Computed properties of MnGe3SSe3 (Cm)

MnGe3SSe3 was modelled from SnGe3SSe3 (Cm; itself made from GeSe by substitution) by replacing Sn by Mn.

PBEsol: plane-wave DFT (our DFT code), gave the structure
LMBJ: DFT with a model potential (VASP), at the PBEsol geometry
PBEsol+U: plane-wave DFT (VASP; U = 4.5 eV on Mn d), relaxed for itself

Computing times, on virtual CPUs of a shared AMD EPYC server
Method | k-points | One run
PBEsol (our DFT code) | 7×7×4 | 2.2 min on 1 CPU
PBEsol+U (VASP) | 7×7×4 | not given
r2SCAN (our DFT code) | 7×7×4 | 2.1 min on 1 CPU
LMBJ (VASP) | 7×7×4 | not given
TPSSh (VASP) | 4×4×2 | not given
HSE06 (our DFT code) | 4×4×2 | 71 s on 2 CPUs
One run is the wall time to compute the 8-atom cell from scratch, at fixed geometry with those k-points, plus any analysis of its bands, orbitals and charges, which differs between methods.

The formation energy's elemental references include antiferromagnetic fcc Mn and the S8 molecule. LMBJ is a local form of the modified Becke-Johnson model potential for band gaps. Bulk MnGe3SSe3 was computed with parallel spins. At its relaxed geometry under PBEsol, the lower of two antiparallel starts ends about 25 meV per magnetic atom lower, so the moment, gap and stability given are not the ground state's.

The crystal is monoclinic (Cm). Its primitive cell in extended XYZ format, in Å:
8
Lattice="6.3758 -1.9268 0.0011 6.3758 1.9268 0.0011 -1.1624 0 6.5998" pbc="T T T"
S 6.982 0 5.889
Ge -1.076 0 6.556
Ge 5.772 0 3.283
Ge 2.253 0 4.979
Se 1.263 0 2.46
Se 10.376 0 4.094
Se 4.584 0 0.896
Mn 9.247 0 1.551

Mn has 1 S at 2.52 and 5 Se at 2.66 to 2.78 Å.

At 0 K, PBEsol finds a vibration that is very soft or unstable.

Band gap (eV): PBEsol gives 0.00, LMBJ gives 0.54, PBEsol+U gives 0.23
Formation energy (eV/atom): PBEsol gives −0.253
Spin moment per atom (μB): PBEsol gives 0.62, LMBJ gives 0.63, PBEsol+U gives 0.63
Volume per atom (Å³): PBEsol gives 20.27, PBEsol+U gives 20.76
Harmonic-mean hole mass (m_e): LMBJ gives 0.14

It has no band gap in PBEsol. The machine-learned potential PET-OMat-S disagrees on the volume per atom, giving 22.25 Å³.